Computed properties of CaAuAgIn (F-43m)

The starting structure is a calculated one from the Alexandria database (agm001349692).

We optimised the atoms and lattice with plane-wave r2SCAN in our DFT code, keeping the symmetry. For comparison we relaxed it with the hybrid HSE06 (our DFT code), PBEsol (our DFT code) and the machine-learned potential PET-OMAD-S.

Computing times, on virtual CPUs of a shared Intel Xeon server
Method | k-points | One run
r2SCAN (our DFT code) | 9×9×9 | 51 s on 1 CPU
r2SCAN (GPAW) | 9×9×9 | not given
PBEsol (our DFT code) | 9×9×9 | 35 s on 1 CPU
MS1 (VASP) | 9×9×9 | not given
r2SCAN+SOC (our DFT code) | 9×9×9 | 79 s on 1 CPU
HSE06 (our DFT code) | 7×7×7 | 48 s on 4 CPUs
PET-OMAD-S | n/a | under 1 s on 1 CPU
One run is the wall time to compute the 4-atom cell from scratch, at fixed geometry with those k-points, plus any analysis of its bands, orbitals and charges, which differs between methods.

HSE06 tends to make a metal's bands too wide and its moments too large, so a GGA is often nearer to measurement. The density of states is a broadened average over interpolated bands, and can be 20% or more from the value at the Fermi level itself.

data_CaAuAgIn
_symmetry_space_group_name_H-M 'F-43m'
_symmetry_Int_Tables_number 216
_cell_length_a 6.981
_cell_length_b 6.981
_cell_length_c 6.981
_cell_angle_alpha 90
_cell_angle_beta 90
_cell_angle_gamma 90
loop_
_atom_site_label
_atom_site_fract_x
_atom_site_fract_y
_atom_site_fract_z
Ca1 0 0 0
Ag1 0.25 0.25 0.25
In1 0 0 0.5
Au1 0.25 0.25 0.75

Formation energy (eV/atom): r2SCAN gives −0.488, HSE06 gives −0.450, PBEsol gives −0.462, PET-OMAD-S gives −0.456
Volume per atom (Å³): r2SCAN gives 21.27, HSE06 gives 21.74, PBEsol gives 20.62, PET-OMAD-S gives 20.52
Bulk modulus (GPa): HSE06 gives 61, PBEsol gives 72, PET-OMAD-S gives 69
Density of states at E_F (states/eV per atom): r2SCAN gives 0.39, HSE06 gives 0.34, PBEsol gives 0.40
Shear modulus (GPa): HSE06 gives 18, PBEsol gives 21, PET-OMAD-S gives 21
Debye temperature from elasticity (K): HSE06 gives 174, PBEsol gives 184, PET-OMAD-S gives 184
Highest phonon at Γ (cm⁻¹): HSE06 gives 198, PBEsol gives 205, PET-OMAD-S gives 206

It has no band gap in r2SCAN. It has none in HSE06 either.

At 0 K, PBEsol finds no imaginary vibration at the zone centre.